Relaxed structures: HfSn3S3Se5

In HfSn3S3Se5, every Sn atom was replaced by Ti, V or Zr. Each began in the structure of HfSn3S3Se5, and the atoms and the lattice relaxed within its symmetry.

HfTi3S3Se5 (P3m1), relaxed in LDA (VASP):
{"group": "P3m1", "cell": {"a": 3.456, "c": 22.883}, "sites": [["Hf", "1a", 0, 0, 0.0044], ["S", "1b", "1/3", "2/3", 0.0689], ["S", "1b", "1/3", "2/3", 0.3152], ["S", "1c", "2/3", "1/3", 0.6838], ["Se", "1b", "1/3", "2/3", 0.5666], ["Se", "1b", "1/3", "2/3", 0.8106], ["Se", "1c", "2/3", "1/3", 0.1885], ["Se", "1c", "2/3", "1/3", 0.4327], ["Se", "1c", "2/3", "1/3", 0.9306], ["Ti", "1a", 0, 0, 0.2573], ["Ti", "1a", 0, 0, 0.4996], ["Ti", "1a", 0, 0, 0.7418]]}

HfTi3S3Se5 (P3m1), relaxed in r2SCAN+D3(BJ) (our DFT code):
{"group": "P3m1", "cell": {"a": 3.548, "c": 23.864}, "sites": [["Hf", "1a", 0, 0, 0.0048], ["S", "1b", "1/3", "2/3", 0.0656], ["S", "1b", "1/3", "2/3", 0.3119], ["S", "1c", "2/3", "1/3", 0.6868], ["Se", "1b", "1/3", "2/3", 0.5629], ["Se", "1b", "1/3", "2/3", 0.8065], ["Se", "1c", "2/3", "1/3", 0.1922], ["Se", "1c", "2/3", "1/3", 0.4358], ["Se", "1c", "2/3", "1/3", 0.9352], ["Ti", "1a", 0, 0, 0.2575], ["Ti", "1a", 0, 0, 0.4994], ["Ti", "1a", 0, 0, 0.7413]]}

HfTi3S3Se5 (P3m1), relaxed in HSE06+D3(BJ) (our DFT code):
{"group": "P3m1", "cell": {"a": 3.495, "c": 22.971}, "sites": [["Hf", "1a", 0, 0, 0.0044], ["S", "1b", "1/3", "2/3", 0.0684], ["S", "1b", "1/3", "2/3", 0.3141], ["S", "1c", "2/3", "1/3", 0.6849], ["Se", "1b", "1/3", "2/3", 0.5655], ["Se", "1b", "1/3", "2/3", 0.8093], ["Se", "1c", "2/3", "1/3", 0.1897], ["Se", "1c", "2/3", "1/3", 0.4335], ["Se", "1c", "2/3", "1/3", 0.9316], ["Ti", "1a", 0, 0, 0.2571], ["Ti", "1a", 0, 0, 0.4995], ["Ti", "1a", 0, 0, 0.7419]]}

HfV3S3Se5 (P3m1), spin-polarized, relaxed in r2SCAN+D3(BJ) (our DFT code):
{"group": "P3m1", "cell": {"a": 3.455, "c": 23.793}, "sites": [["Hf", "1a", 0, 0, 0.005], ["S", "1b", "1/3", "2/3", 0.0676], ["S", "1b", "1/3", "2/3", 0.3142], ["S", "1c", "2/3", "1/3", 0.6845], ["Se", "1b", "1/3", "2/3", 0.5627], ["Se", "1b", "1/3", "2/3", 0.804], ["Se", "1c", "2/3", "1/3", 0.1946], ["Se", "1c", "2/3", "1/3", 0.4359], ["Se", "1c", "2/3", "1/3", 0.9335], ["V", "1a", 0, 0, 0.2603], ["V", "1a", 0, 0, 0.4993], ["V", "1a", 0, 0, 0.7383]]}

HfZr3S3Se5 (P3m1), relaxed in LDA (VASP):
{"group": "P3m1", "cell": {"a": 3.651, "c": 23.483}, "sites": [["Hf", "1a", 0, 0, 0.0046], ["S", "1b", "1/3", "2/3", 0.0631], ["S", "1b", "1/3", "2/3", 0.3125], ["S", "1c", "2/3", "1/3", 0.6866], ["Se", "1b", "1/3", "2/3", 0.5681], ["Se", "1b", "1/3", "2/3", 0.816], ["Se", "1c", "2/3", "1/3", 0.1832], ["Se", "1c", "2/3", "1/3", 0.431], ["Se", "1c", "2/3", "1/3", 0.9363], ["Zr", "1a", 0, 0, 0.2527], ["Zr", "1a", 0, 0, 0.4996], ["Zr", "1a", 0, 0, 0.7464]]}

HfZr3S3Se5 (P3m1), relaxed in r2SCAN+D3(BJ) (our DFT code):
{"group": "P3m1", "cell": {"a": 3.732, "c": 24.253}, "sites": [["Hf", "1a", 0, 0, 0.0048], ["S", "1b", "1/3", "2/3", 0.061], ["S", "1b", "1/3", "2/3", 0.31], ["S", "1c", "2/3", "1/3", 0.6888], ["Se", "1b", "1/3", "2/3", 0.565], ["Se", "1b", "1/3", "2/3", 0.8125], ["Se", "1c", "2/3", "1/3", 0.1863], ["Se", "1c", "2/3", "1/3", 0.4339], ["Se", "1c", "2/3", "1/3", 0.9393], ["Zr", "1a", 0, 0, 0.2529], ["Zr", "1a", 0, 0, 0.4994], ["Zr", "1a", 0, 0, 0.746]]}

HfZr3S3Se5 (P3m1), relaxed in HSE06+D3(BJ) (our DFT code):
{"group": "P3m1", "cell": {"a": 3.679, "c": 23.373}, "sites": [["Hf", "1a", 0, 0, 0.0045], ["S", "1b", "1/3", "2/3", 0.0637], ["S", "1b", "1/3", "2/3", 0.3127], ["S", "1c", "2/3", "1/3", 0.6864], ["Se", "1b", "1/3", "2/3", 0.5677], ["Se", "1b", "1/3", "2/3", 0.8152], ["Se", "1c", "2/3", "1/3", 0.1839], ["Se", "1c", "2/3", "1/3", 0.4313], ["Se", "1c", "2/3", "1/3", 0.9361], ["Zr", "1a", 0, 0, 0.2531], ["Zr", "1a", 0, 0, 0.4995], ["Zr", "1a", 0, 0, 0.746]]}

HfV3S3Se5 (P3m1), held on the lattice of HfSn3S3Se5, spin-polarized, relaxed in rVV10 (our DFT code) (doubtful):
{"group": "P3m1", "cell": {"a": 3.83, "c": 24.121}, "sites": [["Hf", "1a", 0, 0, 0.0013], ["S", "1b", "1/3", "2/3", 0.0575], ["S", "1b", "1/3", "2/3", 0.3113], ["S", "1c", "2/3", "1/3", 0.69], ["Se", "1b", "1/3", "2/3", 0.5589], ["Se", "1b", "1/3", "2/3", 0.7963], ["Se", "1c", "2/3", "1/3", 0.2048], ["Se", "1c", "2/3", "1/3", 0.443], ["Se", "1c", "2/3", "1/3", 0.9344], ["V", "1a", 0, 0, 0.2673], ["V", "1a", 0, 0, 0.5009], ["V", "1a", 0, 0, 0.7342]]}

HfV3S3Se5 (P3m1), held on the lattice of HfSn3S3Se5, spin-polarized, relaxed in r2SCAN+D3(BJ) (our DFT code):
{"group": "P3m1", "cell": {"a": 3.75, "c": 24.484}, "sites": [["Hf", "1a", 0, 0, 0.9867], ["S", "1b", "1/3", "2/3", 0.0423], ["S", "1b", "1/3", "2/3", 0.3253], ["S", "1c", "2/3", "1/3", 0.6852], ["Se", "1b", "1/3", "2/3", 0.5626], ["Se", "1b", "1/3", "2/3", 0.7903], ["Se", "1c", "2/3", "1/3", 0.2197], ["Se", "1c", "2/3", "1/3", 0.4495], ["Se", "1c", "2/3", "1/3", 0.9218], ["V", "1a", 0, 0, 0.2809], ["V", "1a", 0, 0, 0.5059], ["V", "1a", 0, 0, 0.73]]}

HfV3S3Se5 (P3m1), held on the lattice of HfSn3S3Se5, spin-polarized, relaxed in HSE06+D3(BJ) (our DFT code):
{"group": "P3m1", "cell": {"a": 3.709, "c": 23.548}, "sites": [["Hf", "1a", 0, 0, 0.9988], ["S", "1b", "1/3", "2/3", 0.0574], ["S", "1b", "1/3", "2/3", 0.3166], ["S", "1c", "2/3", "1/3", 0.6866], ["Se", "1b", "1/3", "2/3", 0.5603], ["Se", "1b", "1/3", "2/3", 0.7973], ["Se", "1c", "2/3", "1/3", 0.2055], ["Se", "1c", "2/3", "1/3", 0.4425], ["Se", "1c", "2/3", "1/3", 0.9305], ["V", "1a", 0, 0, 0.2683], ["V", "1a", 0, 0, 0.5014], ["V", "1a", 0, 0, 0.7348]]}
